Relaxed structures: KNbO3

The crystal structure of KNbO3 was changed from R3m to C2/m, Cc, R3c or R-3c. The composition was held, and the atoms and the lattice relaxed within each structure's symmetry.

KNbO3 (C2/m), unstable to distortion according to a learned potential, relaxed in PBE (VASP):
{"group": "C2/m", "cell": {"a": 5.306, "b": 9.796, "c": 6.35, "beta": 99.56}, "sites": [["K", "4h", 0, 0.353, 0.5], ["Nb", "4g", 0, 0.1601, 0], ["O", "4i", 0.1467, 0, 0.1764], ["O", "8j", 0.2473, 0.2115, 0.8141]]}
